Relaxed structures: MnCoPt

Biaxial strain was applied to MnCoPt in the (100) plane. Positive strain is tensile. The atoms and the rest of the lattice relaxed, so that the only stress is the imposed one.

MnCoPt (I4mm), +0.5% biaxial strain in the (100) plane, spin-polarized, relaxed in PBEsol (VASP):
{"group": "Imm2", "cell": {"a": 2.892, "b": 2.936, "c": 8.895}, "sites": [["Co", "2a", 0, 0, 0.6817], ["Mn", "2a", 0, 0, 0.3204], ["Pt", "2a", 0, 0, 0.9979]]}

MnCoPt (I4mm), +1% biaxial strain in the (100) plane, spin-polarized, relaxed in PBEsol (VASP):
{"group": "Imm2", "cell": {"a": 2.866, "b": 2.951, "c": 8.939}, "sites": [["Co", "2a", 0, 0, 0.6817], ["Mn", "2a", 0, 0, 0.3205], ["Pt", "2a", 0, 0, 0.9979]]}

MnCoPt (I4mm), +1.5% biaxial strain in the (100) plane, spin-polarized, relaxed in PBEsol (VASP):
{"group": "Imm2", "cell": {"a": 2.844, "b": 2.966, "c": 8.984}, "sites": [["Co", "2a", 0, 0, 0.6815], ["Mn", "2a", 0, 0, 0.3206], ["Pt", "2a", 0, 0, 0.9979]]}

MnCoPt (I4mm), +1.5% biaxial strain in the (100) plane, other dimensions held, spin-polarized, relaxed in PBEsol (VASP):
{"group": "Imm2", "cell": {"a": 2.922, "b": 2.966, "c": 8.984}, "sites": [["Co", "2a", 0, 0, 0.68], ["Mn", "2a", 0, 0, 0.3216], ["Pt", "2a", 0, 0, 0.9984]]}
